Relaxed structures: Mg3CdZn2O6

One point defect at a time was put into Mg3CdZn2O6: Mg vacancy (site 1 of 2); Zn vacancy. The perfect cell has 48 atoms. Its lattice was held, and the atoms relaxed.

Mg3CdZn2O6 (C222), relaxed in r2SCAN:
{"group": "C222", "cell": {"a": 4.67, "b": 13.881, "c": 4.617}, "sites": [["Cd", "2c", 0, 0.5, 0.5], ["Mg", "2a", 0, 0, 0], ["Mg", "4g", 0, 0.3289, 0], ["O", "4k", 0.25, 0.25, 0.7479], ["O", "8l", 0.2328, 0.0908, 0.2279], ["Zn", "4h", 0, 0.1695, 0.5]]}

Mg3CdZn2O6 (C222), relaxed in PBEsol:
{"group": "C222", "cell": {"a": 4.679, "b": 13.924, "c": 4.593}, "sites": [["Cd", "2c", 0, 0.5, 0.5], ["Mg", "2a", 0, 0, 0], ["Mg", "4g", 0, 0.3291, 0], ["O", "4k", 0.25, 0.25, 0.747], ["O", "8l", 0.233, 0.0907, 0.2293], ["Zn", "4h", 0, 0.1695, 0.5]]}

A neutral Mg vacancy (site 1 of 2) in Mg3CdZn2O6 (C222), 48-atom cell, spin-polarized, relaxed in r2SCAN:
{"group": "C2", "cell": {"a": 10.348, "b": 13.881, "c": 9.341, "beta": 116.83}, "sites": [["Cd", "4c", 0.2441, 0.9952, 0.6212], ["Cd", "4c", 0.2474, 0.5019, 0.8689], ["Mg", "2a", 0, 0.1733, 0], ["Mg", "2a", 0, 0.5006, 0], ["Mg", "2a", 0, 0.8294, 0], ["Mg", "2b", 0, 0.1687, 0.5], ["Mg", "2b", 0, 0.5008, 0.5], ["Mg", "4c", 0.0039, 0.0012, 0.7567], ["Mg", "4c", 0.0051, 0.3289, 0.2522], ["Mg", "4c", 0.006, 0.6715, 0.2525], ["O", "4c", 0.1075, 0.4094, 0.6737], ["O", "4c", 0.1124, 0.5911, 0.9386], ["O", "4c", 0.1125, 0.0933, 0.189], ["O", "4c", 0.1154, 0.4097, 0.172], ["O", "4c", 0.1155, 0.0898, 0.6917], ["O", "4c", 0.1167, 0.5903, 0.4416], ["O", "4c", 0.1174, 0.9105, 0.9293], ["O", "4c", 0.1238, 0.2505, 0.934], ["O", "4c", 0.1258, 0.2485, 0.4399], ["O", "4c", 0.1278, 0.7497, 0.1857], ["O", "4c", 0.1312, 0.9172, 0.4059], ["O", "4c", 0.1445, 0.7407, 0.7151], ["Zn", "4c", 0.2442, 0.329, 0.6287], ["Zn", "4c", 0.2478, 0.3324, 0.118], ["Zn", "4c", 0.2498, 0.6682, 0.1232], ["Zn", "4c", 0.25, 0.1699, 0.3769]]}

A neutral Mg vacancy (site 1 of 2) in Mg3CdZn2O6 (C222), 48-atom cell, spin-polarized, relaxed in PBEsol:
{"group": "C2", "cell": {"a": 10.31, "b": 13.924, "c": 9.359, "beta": 116.99}, "sites": [["Cd", "4c", 0.2458, 0.9962, 0.6216], ["Cd", "4c", 0.2475, 0.5019, 0.8697], ["Mg", "2a", 0, 0.1722, 0], ["Mg", "2a", 0, 0.501, 0], ["Mg", "2a", 0, 0.8296, 0], ["Mg", "2b", 0, 0.1683, 0.5], ["Mg", "2b", 0, 0.501, 0.5], ["Mg", "4c", 0.0046, 0.0003, 0.7557], ["Mg", "4c", 0.0047, 0.6725, 0.253], ["Mg", "4c", 0.0053, 0.329, 0.2522], ["O", "4c", 0.1083, 0.4096, 0.6742], ["O", "4c", 0.1126, 0.0919, 0.1896], ["O", "4c", 0.1131, 0.5914, 0.9389], ["O", "4c", 0.1158, 0.4101, 0.1722], ["O", "4c", 0.1169, 0.0896, 0.6921], ["O", "4c", 0.117, 0.5908, 0.4421], ["O", "4c", 0.1187, 0.91, 0.9295], ["O", "4c", 0.1236, 0.2502, 0.9337], ["O", "4c", 0.1262, 0.2483, 0.4403], ["O", "4c", 0.1284, 0.75, 0.1866], ["O", "4c", 0.1332, 0.9177, 0.4087], ["O", "4c", 0.1457, 0.7408, 0.7147], ["Zn", "4c", 0.2442, 0.3294, 0.6277], ["Zn", "4c", 0.2478, 0.3314, 0.1195], ["Zn", "4c", 0.2497, 0.6685, 0.1232], ["Zn", "4c", 0.2498, 0.67, 0.6245]]}

A neutral Zn vacancy in Mg3CdZn2O6 (C222), 48-atom cell, spin-polarized, relaxed in r2SCAN:
{"group": "C2", "cell": {"a": 10.348, "b": 13.881, "c": 9.341, "beta": 116.83}, "sites": [["Cd", "2a", 0, 0.2523, 0], ["Cd", "2b", 0, 0.2506, 0.5], ["Cd", "4c", 0.0001, 0.7451, 0.7435], ["Mg", "4c", 0.2436, 0.078, 0.6276], ["Mg", "4c", 0.2443, 0.0813, 0.1168], ["Mg", "4c", 0.2452, 0.2514, 0.3715], ["Mg", "4c", 0.2471, 0.921, 0.8748], ["Mg", "4c", 0.2486, 0.9199, 0.3798], ["Mg", "4c", 0.2498, 0.2506, 0.8724], ["O", "4c", 0.1198, 0.9994, 0.9338], ["O", "4c", 0.1227, 0.9986, 0.4387], ["O", "4c", 0.1255, 0.5001, 0.1847], ["O", "4c", 0.1301, 0.1594, 0.7039], ["O", "4c", 0.1312, 0.3435, 0.4291], ["O", "4c", 0.1343, 0.8401, 0.1866], ["O", "4c", 0.1355, 0.1604, 0.198], ["O", "4c", 0.1368, 0.6603, 0.9536], ["O", "4c", 0.1369, 0.84, 0.6857], ["O", "4c", 0.1371, 0.3415, 0.9349], ["O", "4c", 0.1419, 0.4896, 0.7127], ["O", "4c", 0.1606, 0.6684, 0.4469], ["Zn", "2a", 0, 0.5817, 0], ["Zn", "2a", 0, 0.9173, 0], ["Zn", "2b", 0, 0.9166, 0.5], ["Zn", "4c", 0.0004, 0.4218, 0.2468], ["Zn", "4c", 0.0055, 0.0801, 0.2519]]}

A neutral Zn vacancy in Mg3CdZn2O6 (C222), 48-atom cell, spin-polarized, relaxed in PBEsol:
{"group": "C2", "cell": {"a": 10.31, "b": 13.924, "c": 9.359, "beta": 116.99}, "sites": [["Cd", "2a", 0, 0.2506, 0], ["Cd", "2b", 0, 0.251, 0.5], ["Cd", "4c", 0.0008, 0.7463, 0.7465], ["Mg", "4c", 0.2438, 0.0779, 0.6281], ["Mg", "4c", 0.2451, 0.252, 0.3714], ["Mg", "4c", 0.2459, 0.0805, 0.1183], ["Mg", "4c", 0.2477, 0.9206, 0.8753], ["Mg", "4c", 0.249, 0.2503, 0.872], ["Mg", "4c", 0.2493, 0.4204, 0.6206], ["O", "4c", 0.119, 0.9995, 0.9328], ["O", "4c", 0.123, 0.9984, 0.4388], ["O", "4c", 0.1248, 0.4996, 0.1844], ["O", "4c", 0.1287, 0.1592, 0.7029], ["O", "4c", 0.1302, 0.3434, 0.4284], ["O", "4c", 0.1336, 0.8403, 0.1853], ["O", "4c", 0.1357, 0.84, 0.6854], ["O", "4c", 0.136, 0.1599, 0.1989], ["O", "4c", 0.1361, 0.6601, 0.9537], ["O", "4c", 0.1362, 0.34, 0.936], ["O", "4c", 0.1411, 0.4896, 0.7128], ["O", "4c", 0.161, 0.6712, 0.4433], ["Zn", "2a", 0, 0.5811, 0], ["Zn", "2a", 0, 0.918, 0], ["Zn", "2b", 0, 0.9168, 0.5], ["Zn", "4c", 0.0017, 0.4219, 0.7538], ["Zn", "4c", 0.0061, 0.0799, 0.2524]]}
